Relaxed structures: SiSe2

The crystal structure of SiSe2 was changed from I-42d to pyrite or I4/mcm. The composition was held, and the atoms and the lattice relaxed within each structure's symmetry.

SiSe2 (I-42d), relaxed in r2SCAN+D3(BJ) (VASP):
{"group": "I-42d", "cell": {"a": 5.772, "c": 9.177}, "sites": [["Se", "8d", 0.2334, 0.75, 0.125], ["Si", "4a", 0, 0, 0]]}

SiSe2 (Pa-3), relaxed in r2SCAN+D3(BJ) (VASP):
{"group": "Pa-3", "cell": {"a": 6.121}, "sites": [["Se", "8c", 0.1509, 0.6509, 0.8491], ["Si", "4a", 0, 0, 0]]}

SiSe2 (Pa-3), relaxed in HSE06+D3(BJ) (VASP):
{"group": "Pa-3", "cell": {"a": 6.005}, "sites": [["Se", "8c", 0.1523, 0.6523, 0.8477], ["Si", "4a", 0, 0, 0]]}

SiSe2 (I4/mcm), unstable to distortion according to a learned potential, relaxed in r2SCAN+D3(BJ) (VASP):
{"group": "I4/mcm", "cell": {"a": 7.82, "c": 5.904}, "sites": [["Se", "8h", 0.1572, 0.3428, 0.5], ["Si", "4b", 0, 0.5, 0.25]]}

SiSe2 (I4/mcm), unstable to distortion according to a learned potential, relaxed in rev-vdW-DF2 (VASP):
{"group": "I4/mcm", "cell": {"a": 7.745, "c": 5.959}, "sites": [["Se", "8h", 0.1607, 0.3393, 0.5], ["Si", "4b", 0, 0.5, 0.25]]}

SiSe2 (I4/mcm), unstable to distortion according to a learned potential, relaxed in HSE06+D3(BJ) (VASP):
{"group": "I4/mcm", "cell": {"a": 7.555, "c": 5.868}, "sites": [["Se", "8h", 0.162, 0.338, 0.5], ["Si", "4b", 0, 0.5, 0.25]]}
